Triclinic MoWV8 from first principles

This crystal was built from MoFe4 (I4/m) by replacing Fe by V, then replacing 50% of the Mo by W in an ordered pattern.

We optimised the atoms and lattice with plane-wave r2SCAN, keeping the symmetry. For comparison we relaxed it with the hybrid HSE06, PBEsol and the machine-learned potential PET-OMat-S.

Computing times, on virtual CPUs of a shared AMD EPYC server
Method | k-points | One run
r2SCAN | 7×7×6 | 2.3 min on 1 CPU
PBEsol | 7×7×6 | 77 s on 1 CPU
r2SCAN+SOC | 7×7×6 | 1.7 min on 4 CPUs
HSE06 | 7×7×6 | 69 s on 8 CPUs
HSE12s | 7×7×6 | 81 s on 8 CPUs
PET-OMat-S | n/a | under 1 s on 1 CPU
One run is the wall time to compute the 10-atom cell from scratch, at fixed geometry with those k-points, plus any analysis of its bands, orbitals and charges, which differs between methods.

HSE06 tends to make a metal's bands too wide and its moments too large, so a GGA is often nearer to measurement. The density of states is a broadened average over interpolated bands, and can be 20% or more from the value at the Fermi level itself.

The crystal is triclinic (P-1). Its primitive cell in fractional coordinates:
a, b, c = 4.989, 4.995, 6.047 Å; α, β, γ = 107.41°, 107.18°, 84.91°
V 0.7958 0.6009 0.0998
V 0.7955 0.6053 0.5987
V 0.2042 0.3991 0.9002
V 0.2045 0.3947 0.4013
V 0.3949 0.7952 0.2985
V 0.3989 0.7957 0.7978
V 0.6051 0.2048 0.7015
V 0.6011 0.2043 0.2022
W 0 0 0
Mo 0 0 0.5

Property | r2SCAN | HSE06 | PBEsol | PET-OMat-S
Formation energy (eV/atom) | −0.049 | −0.054 | −0.049 | −0.041
Volume per atom (Å³) | 13.74 | 13.55 | 13.44 | 13.94
Bulk modulus (GPa) | n/a | n/a | 215 | 185
Density of states within 0.4 eV of E_F (states/eV per atom) | 1.31 | 0.97 | 1.33 | n/a
Shear modulus (GPa) | n/a | n/a | 49 | 27
Debye temperature from elasticity (K) | n/a | n/a | 339 | 257

It has no band gap in r2SCAN, and the states at the Fermi level are mainly V d. It has none in HSE06 or HSE12s either.

At 0 K, r2SCAN finds no imaginary vibration at the zone centre.